Relaxed structures: ScSbSe3

In a sheet of ScSbSe3, one Sb atom in 4 was replaced by Ge, Cd or Pb. All runs used one cell of 20 atoms, in which the atoms and the in-plane lattice relaxed.

A sheet of ScSbSe3, relaxed in r2SCAN (our DFT code):
20
Lattice="3.909 7.0375 0 -7.818 0 0 0 0 19.7152" pbc="T T F"
Se -4.886 0.633 6.65
Se -0.977 0.633 6.65
Se -2.932 4.259 6.55
Se 0.977 4.259 6.55
Sb -4.886 2.967 7.885
Sb -0.977 2.967 7.885
Sc -2.932 6.574 8.184
Sc 0.977 6.574 8.184
Se -0.977 5.491 9.765
Se 2.932 5.491 9.765
Se -6.841 1.582 9.95
Se -2.932 1.582 9.95
Sc -4.886 0.499 11.531
Sc -0.977 0.499 11.531
Sb -2.932 4.106 11.83
Sb 0.977 4.106 11.83
Se -2.932 6.44 13.066
Se 0.977 6.44 13.066
Se -4.886 2.814 13.165
Se -0.977 2.814 13.165

A sheet of ScSbSe3, relaxed in PBEsol (our DFT code):
20
Lattice="3.8674 6.9409 0 -7.7349 0 0 0 0 19.7152" pbc="T T F"
Se -2.901 4.228 6.579
Se 0.967 4.228 6.579
Se -4.834 0.592 6.68
Se -0.967 0.592 6.68
Sb -4.834 2.931 7.931
Sb -0.967 2.931 7.931
Sc -2.901 6.475 8.2
Sc 0.967 6.475 8.2
Se -0.967 5.377 9.788
Se 2.901 5.377 9.788
Se -6.768 1.599 9.928
Se -2.901 1.599 9.928
Sc -4.834 0.501 11.516
Sc -0.967 0.501 11.516
Sb -2.901 4.045 11.784
Sb 0.967 4.045 11.784
Se -2.901 6.384 13.035
Se 0.967 6.384 13.035
Se -4.834 2.748 13.136
Se -0.967 2.748 13.136

A sheet of ScSbSe3, relaxed in SOGGA (VASP):
20
Lattice="3.8478 6.9116 0 -7.6956 0 0 0 0 19.7152" pbc="T T F"
Se -2.886 4.213 6.587
Se 0.962 4.213 6.587
Se -4.81 0.591 6.683
Se -0.962 0.591 6.683
Sb -4.81 2.919 7.95
Sb -0.962 2.919 7.95
Sc -2.886 6.445 8.202
Sc 0.962 6.445 8.202
Se -0.962 5.339 9.794
Se 2.886 5.339 9.794
Se -6.734 1.607 9.921
Se -2.886 1.607 9.921
Sc -4.81 0.501 11.513
Sc -0.962 0.501 11.513
Sb -2.886 4.027 11.765
Sb 0.962 4.027 11.765
Se -2.886 6.356 13.032
Se 0.962 6.356 13.032
Se -4.81 2.734 13.128
Se -0.962 2.734 13.128

A sheet of ScSbSe3, relaxed in r2SCAN+rVV10 (our DFT code):
20
Lattice="3.8892 6.9965 0 -7.7784 0 0 0 0 19.7152" pbc="T T F"
Se -2.917 4.239 6.552
Se 0.972 4.239 6.552
Se -4.861 0.624 6.65
Se -0.972 0.624 6.65
Sb -4.861 2.951 7.896
Sb -0.972 2.951 7.896
Sc -2.917 6.531 8.184
Sc 0.972 6.531 8.184
Se -0.972 5.449 9.77
Se 2.917 5.449 9.77
Se -6.806 1.583 9.945
Se -2.917 1.583 9.945
Sc -4.861 0.501 11.531
Sc -0.972 0.501 11.531
Sb -2.917 4.081 11.819
Sb 0.972 4.081 11.819
Se -2.917 6.407 13.065
Se 0.972 6.407 13.065
Se -4.861 2.793 13.163
Se -0.972 2.793 13.163

A sheet of ScSbSe3, relaxed in HSE06 (our DFT code):
20
Lattice="3.8963 7.0234 0 -7.7925 0 0 0 0 19.7152" pbc="T T F"
Se -4.87 0.638 6.65
Se -0.974 0.638 6.65
Se -2.922 4.242 6.556
Se 0.974 4.242 6.556
Sb -4.87 2.958 7.888
Sb -0.974 2.958 7.888
Sc -2.922 6.56 8.191
Sc 0.974 6.56 8.191
Se -0.974 5.481 9.764
Se 2.922 5.481 9.764
Se -6.818 1.577 9.951
Se -2.922 1.577 9.951
Sc -4.87 0.499 11.524
Sc -0.974 0.499 11.524
Sb -2.922 4.101 11.827
Sb 0.974 4.101 11.827
Se -2.922 6.421 13.065
Se 0.974 6.421 13.065
Se -4.87 2.817 13.16
Se -0.974 2.817 13.16

Ge substituting for Sb in a sheet of ScSbSe3, 1 in 4, relaxed in r2SCAN (our DFT code):
20
Lattice="3.8752 6.965 0 -7.7504 0 0 0 0 19.7152" pbc="T T F"
Se 0.969 4.227 6.545
Se -2.906 4.234 6.565
Se -4.847 0.631 6.658
Se -0.965 0.631 6.658
Sb -4.851 2.953 7.921
Sb -0.962 2.953 7.921
Sc -2.906 6.509 8.208
Sc 0.969 6.503 8.183
Se -0.957 5.408 9.778
Se 2.895 5.408 9.778
Se -2.906 1.595 9.93
Se -6.782 1.621 9.958
Sc -4.836 0.494 11.554
Sc -0.977 0.494 11.554
Sb -2.906 4.053 11.828
Ge 0.969 4.03 11.862
Se 0.969 6.295 12.978
Se -4.898 2.794 13.097
Se -0.915 2.794 13.097
Se -2.906 6.375 13.078

Ge substituting for Sb in a sheet of ScSbSe3, 1 in 4, relaxed in PBEsol (our DFT code):
20
Lattice="3.8281 6.8775 0 -7.6561 0 0 0 0 19.7152" pbc="T T F"
Se -2.871 4.216 6.592
Se 0.957 4.207 6.566
Se -4.793 0.589 6.69
Se -0.949 0.589 6.69
Sb -4.792 2.921 7.956
Sb -0.95 2.921 7.956
Sc -2.871 6.421 8.242
Sc 0.957 6.418 8.205
Se -0.936 5.298 9.807
Se 2.85 5.298 9.807
Se -6.699 1.64 9.945
Se -2.871 1.612 9.914
Sc -4.777 0.493 11.535
Sc -0.965 0.493 11.535
Sb -2.871 3.997 11.799
Ge 0.957 3.978 11.782
Se 0.957 6.229 12.944
Se -4.855 2.737 13.065
Se -0.887 2.737 13.065
Se -2.871 6.327 13.056

Ge substituting for Sb in a sheet of ScSbSe3, 1 in 4, relaxed in SOGGA (VASP):
20
Lattice="3.8063 6.8493 0 -7.6126 0 0 0 0 19.7152" pbc="T T F"
Se -2.855 4.205 6.6
Se 0.952 4.194 6.572
Se -4.767 0.586 6.695
Se -0.942 0.586 6.695
Sb -4.766 2.911 7.972
Sb -0.944 2.911 7.972
Sc 0.952 6.39 8.209
Sc -2.855 6.393 8.252
Se -0.928 5.258 9.817
Se 2.831 5.258 9.817
Se -6.661 1.65 9.941
Se -2.855 1.621 9.909
Sc -4.751 0.492 11.53
Sc -0.958 0.492 11.53
Sb -2.855 3.98 11.785
Ge 0.952 3.962 11.757
Se 0.952 6.195 12.938
Se -4.834 2.725 13.055
Se -0.876 2.725 13.055
Se -2.855 6.3 13.054

Ge substituting for Sb in a sheet of ScSbSe3, 1 in 4, relaxed in r2SCAN+rVV10 (our DFT code):
20
Lattice="3.855 6.927 0 -7.7101 0 0 0 0 19.7152" pbc="T T F"
Se 0.964 4.209 6.546
Se -2.891 4.216 6.568
Se -4.823 0.622 6.661
Se -0.959 0.622 6.661
Sb -4.826 2.939 7.931
Sb -0.957 2.939 7.931
Sc -2.891 6.469 8.212
Sc 0.964 6.464 8.184
Se -0.95 5.368 9.785
Se 2.877 5.368 9.785
Se -2.891 1.595 9.926
Se -6.746 1.621 9.955
Sc -4.811 0.494 11.553
Sc -0.972 0.494 11.553
Sb -2.891 4.029 11.82
Ge 0.964 4.008 11.842
Se 0.964 6.261 12.976
Se -4.876 2.776 13.093
Se -0.907 2.776 13.093
Se -2.891 6.345 13.078

Cd substituting for Sb in a sheet of ScSbSe3, 1 in 4, relaxed in r2SCAN (our DFT code):
20
Lattice="3.9182 6.9903 0 -7.8364 0 0 0 0 19.7152" pbc="T T F"
Se -4.898 0.638 6.642
Se -0.98 0.638 6.642
Se -2.939 4.239 6.555
Se 0.98 4.203 6.564
Sb -4.883 2.95 7.921
Sb -0.994 2.95 7.921
Sc 0.98 6.489 8.125
Sc -2.939 6.546 8.206
Se -0.966 5.427 9.724
Se 2.925 5.427 9.724
Se -2.939 1.59 9.874
Se -6.857 1.65 9.889
Sc -4.892 0.497 11.527
Sc -0.985 0.497 11.527
Sb -2.939 3.981 11.786
Cd 0.98 4.132 12.335
Se -2.939 6.357 12.981
Se 0.98 6.596 13.015
Se -4.802 2.722 13.099
Se -1.075 2.722 13.099

Cd substituting for Sb in a sheet of ScSbSe3, 1 in 4, relaxed in PBEsol (our DFT code):
20
Lattice="3.8581 6.9104 0 -7.7163 0 0 0 0 19.7152" pbc="T T F"
Se -2.894 4.226 6.564
Se 0.965 4.191 6.568
Se -4.823 0.596 6.664
Se -0.964 0.596 6.664
Sb -4.81 2.923 7.938
Sb -0.978 2.923 7.938
Sc 0.965 6.409 8.151
Sc -2.894 6.457 8.228
Se -0.95 5.318 9.75
Se 2.879 5.318 9.75
Se -2.894 1.596 9.862
Se -6.752 1.654 9.878
Sc -4.823 0.49 11.485
Sc -0.964 0.49 11.485
Sb -2.894 3.941 11.739
Cd 0.965 4.122 12.353
Se -2.894 6.308 12.959
Se 0.965 6.572 13.022
Se -4.741 2.66 13.076
Se -1.047 2.66 13.076

Cd substituting for Sb in a sheet of ScSbSe3, 1 in 4, relaxed in SOGGA (VASP):
20
Lattice="3.8366 6.8737 0 -7.6731 0 0 0 0 19.7152" pbc="T T F"
Se -2.877 4.209 6.575
Se 0.959 4.166 6.577
Se -4.8 0.581 6.675
Se -0.955 0.581 6.675
Sb -4.782 2.903 7.956
Sb -0.973 2.903 7.956
Sc -2.877 6.415 8.247
Sc 0.959 6.369 8.161
Se -0.937 5.263 9.771
Se 2.855 5.263 9.771
Se -2.877 1.599 9.863
Se -6.714 1.663 9.878
Sc -4.79 0.491 11.494
Sc -0.965 0.491 11.494
Sb -2.877 3.911 11.735
Cd 0.959 4.133 12.198
Se -2.877 6.271 12.961
Se 0.959 6.547 13.04
Se -4.741 2.662 13.062
Se -1.013 2.662 13.062

Cd substituting for Sb in a sheet of ScSbSe3, 1 in 4, relaxed in r2SCAN+rVV10 (our DFT code):
20
Lattice="3.8966 6.9359 0 -7.7931 0 0 0 0 19.7152" pbc="T T F"
Se -2.922 4.216 6.561
Se 0.974 4.172 6.568
Se -4.874 0.618 6.652
Se -0.971 0.618 6.652
Sb -4.855 2.926 7.934
Sb -0.99 2.926 7.934
Sc 0.974 6.433 8.134
Sc -2.922 6.487 8.223
Se -0.954 5.367 9.747
Se 2.902 5.367 9.747
Se -2.922 1.586 9.882
Se -6.819 1.657 9.896
Sc -4.856 0.502 11.55
Sc -0.989 0.502 11.55
Sb -2.922 3.945 11.798
Cd 0.974 4.104 12.122
Se -2.922 6.317 12.993
Se 0.974 6.52 13.021
Se -4.806 2.722 13.094
Se -1.039 2.722 13.094

Pb substituting for Sb in a sheet of ScSbSe3, 1 in 4, relaxed in r2SCAN (our DFT code):
20
Lattice="3.9248 7.0581 0 -7.8496 0 0 0 0 19.7152" pbc="T T F"
Se -2.944 4.272 6.58
Se 0.981 4.271 6.572
Se -4.908 0.672 6.654
Se -0.98 0.672 6.654
Sb -4.909 2.994 7.928
Sb -0.978 2.994 7.928
Sc -2.944 6.603 8.155
Sc 0.981 6.604 8.16
Se -0.981 5.527 9.728
Se 2.944 5.527 9.728
Se -6.868 1.597 9.927
Se -2.944 1.602 9.909
Sc -4.887 0.502 11.568
Sc -1 0.502 11.568
Pb 0.981 4.114 11.78
Sb -2.944 4.013 11.878
Se -2.944 6.421 13.031
Se 0.981 6.607 13.057
Se -4.818 2.72 13.174
Se -1.069 2.72 13.174

Pb substituting for Sb in a sheet of ScSbSe3, 1 in 4, relaxed in PBEsol (our DFT code):
20
Lattice="3.8777 6.9658 0 -7.7554 0 0 0 0 19.7152" pbc="T T F"
Se -2.908 4.245 6.599
Se 0.969 4.245 6.592
Se -4.846 0.628 6.684
Se -0.97 0.628 6.684
Sb -4.851 2.959 7.961
Sb -0.966 2.959 7.961
Sc -2.908 6.51 8.175
Sc 0.969 6.507 8.183
Se -0.975 5.41 9.752
Se 2.914 5.41 9.752
Se -6.786 1.615 9.907
Se -2.908 1.614 9.892
Sc -4.837 0.499 11.529
Sc -0.98 0.499 11.529
Sb -2.908 3.974 11.813
Pb 0.969 4.064 11.804
Se -2.908 6.368 13
Se 0.969 6.567 13.04
Se -4.752 2.653 13.149
Se -1.065 2.653 13.149

Pb substituting for Sb in a sheet of ScSbSe3, 1 in 4, relaxed in SOGGA (VASP):
20
Lattice="3.8563 6.9373 0 -7.7126 0 0 0 0 19.7152" pbc="T T F"
Se -2.892 4.231 6.604
Se 0.964 4.231 6.598
Se -4.818 0.626 6.687
Se -0.966 0.626 6.687
Sb -4.824 2.948 7.978
Sb -0.961 2.948 7.978
Sc -2.892 6.482 8.178
Sc 0.964 6.477 8.187
Se -0.973 5.371 9.758
Se 2.901 5.371 9.758
Se -6.749 1.624 9.9
Se -2.892 1.621 9.886
Sc -4.812 0.497 11.52
Sc -0.973 0.497 11.52
Sb -2.892 3.959 11.791
Pb 0.964 4.049 11.803
Se -2.892 6.34 12.996
Se 0.964 6.543 13.039
Se -4.723 2.638 13.142
Se -1.061 2.638 13.142

Pb substituting for Sb in a sheet of ScSbSe3, 1 in 4, relaxed in r2SCAN+rVV10 (our DFT code):
20
Lattice="3.9032 7.0185 0 -7.8063 0 0 0 0 19.7152" pbc="T T F"
Se -2.927 4.252 6.58
Se 0.976 4.253 6.573
Se -4.879 0.664 6.656
Se -0.975 0.664 6.656
Sb -4.882 2.979 7.938
Sb -0.973 2.979 7.938
Sc -2.927 6.562 8.153
Sc 0.976 6.563 8.162
Se -0.979 5.485 9.733
Se 2.93 5.485 9.733
Se -6.831 1.595 9.922
Se -2.927 1.601 9.907
Sc -4.862 0.502 11.565
Sc -0.993 0.502 11.565
Pb 0.976 4.09 11.77
Sb -2.927 3.995 11.866
Se -2.927 6.39 13.033
Se 0.976 6.569 13.057
Se -4.795 2.704 13.172
Se -1.06 2.704 13.172
